Crystal record: Sn3GePb10 (R3m)

This crystal was derived from Sn3GeSi10 (R3m; itself made from Si by substitution) by replacing Si by Pb.

r2SCAN: meta-GGA DFT (VASP), gave the structure
PBEsol: plane-wave DFT (VASP), relaxed for itself
PET-MAD-S 1.6: machine-learned potential, relaxed for itself

Computing times, on virtual CPUs of a shared Intel Xeon server
Method | k-points | One run
r2SCAN (VASP) | 8×8×8 | 13 min on 16 CPUs
PBEsol (VASP) | 8×8×8 | 7.4 min on 16 CPUs
MS2 (VASP) | 8×8×8 | 58 min on 2 CPUs
SCAN+rVV10 (VASP) | 8×8×8 | 17 min on 16 CPUs
HSE06 (VASP) | 5×5×5 | 6.2 h on 16 CPUs
PET-MAD-S 1.6 | n/a | under 1 s on 1 CPU
One run is the wall time to compute the 14-atom cell from scratch, at fixed geometry with those k-points, plus any analysis of its bands, orbitals and charges, which differs between methods.

A machine-learned potential finds that this structure, once disturbed, distorts and gains at least 185 meV per atom. The density of states is a broadened average over interpolated bands, and can be 20% or more from the value at the Fermi level itself.

Formation energy (eV/atom): r2SCAN gives 0.166, PBEsol gives 0.263, PET-MAD-S 1.6 gives 0.171
Volume per atom (Å³): r2SCAN gives 39.11, PBEsol gives 38.44, PET-MAD-S 1.6 gives 38.74
Bulk modulus (GPa): PET-MAD-S 1.6 gives 35
Density of states within 0.4 eV of E_F (states/eV per atom): r2SCAN gives 0.24, PBEsol gives 0.27

It has no band gap in r2SCAN.

At 0 K, PET-MAD-S 1.6 finds a vibration that is very soft or unstable. In r2SCAN it is unstable against its elements.

The crystal is trigonal (R3m). Its primitive cell in extended XYZ format, in Å:
14
Lattice="2.3941 4.1468 0 -2.3941 4.1468 0 0 -2.7645 27.5784" pbc="T T T"
Pb 0 5.529 24.567
Pb 0 2.765 25.668
Pb 0 0 20.473
Pb 0 5.529 21.575
Pb 0 0 17.449
Pb 0 2.765 13.918
Pb 0 0 8.901
Pb 0 5.529 10.011
Pb 0 0 5.902
Pb 0 5.529 1.094
Ge 0 2.765 16.673
Sn 0 5.529 12.925
Sn 0 2.765 4.923
Sn 0 2.765 2.074